Computed properties of MnSeSN3Cl2 (P-1)

MnSeSN3Cl2 was built from VS2N3Cl2 (P-1) by replacing 50% of the S by Se in an ordered pattern, then replacing V by Mn.

We optimised the atoms and lattice with plane-wave r2SCAN+rVV10 in VASP, keeping the symmetry. We then ran the hybrid HSE06 (VASP) on the result.

Computing times, on virtual CPUs of a shared Intel Xeon server
Method | k-points | One run
r2SCAN+rVV10 (VASP) | 4×4×3 | not given
LAK (VASP) | 4×4×3 | not given
r2SCANh (VASP) | 3×2×2 | not given
HSE06 (VASP) | 3×2×2 | not given
PBEsol+DMFT (w2dynamics) | 6×6×4 | 22 min on 8 CPUs
One run is the wall time to compute the 16-atom cell from scratch, at fixed geometry with those k-points, plus any analysis of its bands, orbitals and charges, which differs between methods. DMFT's k-points and times are for primitive cells, which can have fewer atoms, and one run covers its bands and all the iterations of its loop.

An atom moved by 1.1 Å as the cell relaxed, so its bonds may not be those that it was built with. The cell's proportions changed by 37% as it relaxed. The formation energy's elemental references include antiferromagnetic fcc Mn and the S8 molecule. Bulk MnSeSN3Cl2 was computed with parallel spins. At its relaxed geometry under rev-vdW-DF2, one antiparallel start ends within 15 meV per magnetic atom, so the true order is left open. That test may not hold for r2SCAN+rVV10, which finds much larger moments.

The crystal is triclinic (P-1). Its primitive cell in POSCAR format:
MnSeSN3Cl2
1.0
5.6149 -0.0847 -0.2864
-0.9802 7.7977 0.4596
-1.6606 -0.5194 6.8548
N S Se Cl Mn
6 2 2 4 2
Direct
0.0739 0.643 0.8766
0.9261 0.357 0.1234
0.0849 0.8996 0.6312
0.9151 0.1004 0.3688
0.3834 0.2998 0.4102
0.6166 0.7002 0.5898
0.2247 0.7989 0.8076
0.7753 0.2011 0.1924
0.2572 0.4371 0.2325
0.7428 0.5629 0.7675
0.2314 0.2763 0.7664
0.7686 0.7237 0.2336
0.3365 0.9339 0.2887
0.6635 0.0661 0.7113
0.2525 0.1153 0.5146
0.7475 0.8847 0.4854

Property | Method and value
Band gap (eV) | r2SCAN+rVV10 gives 0.60, HSE06 gives 1.09
Formation energy (eV/atom) | r2SCAN+rVV10 gives −0.134
Spin moment per atom (μB) | r2SCAN+rVV10 gives 0.25, HSE06 gives 0.25
Volume per atom (Å³) | r2SCAN+rVV10 gives 18.57

In r2SCAN+rVV10 the valence edge is mainly Mn d, N p and Se p. Dynamical mean-field theory (PBEsol+DMFT in w2dynamics; U = 6.8 eV and J = 0.76 eV on Mn d; a static U of 4 eV on Cl p and 6 eV on N p and 3 eV on S p and 3 eV on Se p) describes the paramagnet at 600 K. Such results depend on U and J, and a gap is typically 0.6 eV off. The paramagnet is an insulator, whose states are 36% Mn d just below the gap and 57% just above. It has a gap of about 0.6 eV and unscreened d moments of up to 2.3 μB.